Crystal record: TiPt2Al3 (P-3m1)

TiPt2Al3 was modelled from TiNi2Al3 (P-3m1; itself made from Al by substitution) by replacing Ni by Pt.

How was it computed?
PBE: plane-wave DFT (VASP), gave the structure
MACE-MPA-0: machine-learned potential, relaxed for itself

Computing times, on virtual CPUs of a shared server
Method | k-points | One run
PBE (VASP) | 15×15×3 | 61 s on 1 CPU
r2SCAN (VASP) | 15×15×3 | 6.1 min on 1 CPU
MACE-MPA-0 | n/a | under 1 s on 1 CPU
One run is the wall time to compute the 6-atom cell from scratch, at fixed geometry with those k-points, plus any analysis of its bands, orbitals and charges, which differs between methods.

The density of states is a broadened average over interpolated bands, and can be 20% or more from the value at the Fermi level itself.

Where are the atoms?
The crystal is trigonal, P-3m1 (No. 164), with a = 2.924 Å, c = 12.788 Å. Its sites are Al 1b (0, 0, 1/2), 2d (2/3, 1/3, 0.1803); Ti 1a (0, 0, 0); Pt 2d (1/3, 2/3, 0.3416).

What does the calculation predict?
Property | PBE | MACE-MPA-0
Formation energy (eV/atom) | −0.559 | −0.579
Volume per atom (Å³) | 15.78 | 15.61
Bulk modulus (GPa) | n/a | 129
Density of states at E_F (states/eV per atom) | 0.75 | n/a

It has no band gap in PBE, and the states at the Fermi level are mainly Ti d and Pt d. The force field EAM has no result, as it relaxes the crystal to another structure.

What is known of its stability?
At 0 K, MACE-MPA-0 finds no imaginary vibration in a supercell of 24 atoms.